Relaxed structures: MgMnGe

In MgMnGe, every Mg atom was replaced by Zn or In. Each began in the structure of MgMnGe, and the atoms and the lattice relaxed within its symmetry.

InMnGe (P4/nmm), spin-polarized, relaxed in r2SCAN (doubtful):
{"group": "P4/nmm", "origin": 2, "cell": {"a": 4.291, "c": 6.228}, "sites": [["Ge", "2c", 0.25, 0.25, 0.7479], ["In", "2c", 0.25, 0.25, 0.1818], ["Mn", "2b", 0.25, 0.75, 0.5]]}

ZnMnGe (P4/nmm), held on the lattice of MgMnGe, spin-polarized, relaxed in PBEsol:
{"group": "P4/nmm", "origin": 2, "cell": {"a": 3.828, "c": 6.444}, "sites": [["Ge", "2c", 0.25, 0.25, 0.7652], ["Mn", "2b", 0.25, 0.75, 0.5], ["Zn", "2c", 0.25, 0.25, 0.1961]]}

ZnMnGe (P4/nmm), held on the lattice of MgMnGe, spin-polarized, relaxed in r2SCAN (doubtful):
{"group": "P4/nmm", "origin": 2, "cell": {"a": 4.019, "c": 6.509}, "sites": [["Ge", "2c", 0.25, 0.25, 0.773], ["Mn", "2b", 0.25, 0.75, 0.5], ["Zn", "2c", 0.25, 0.25, 0.1852]]}
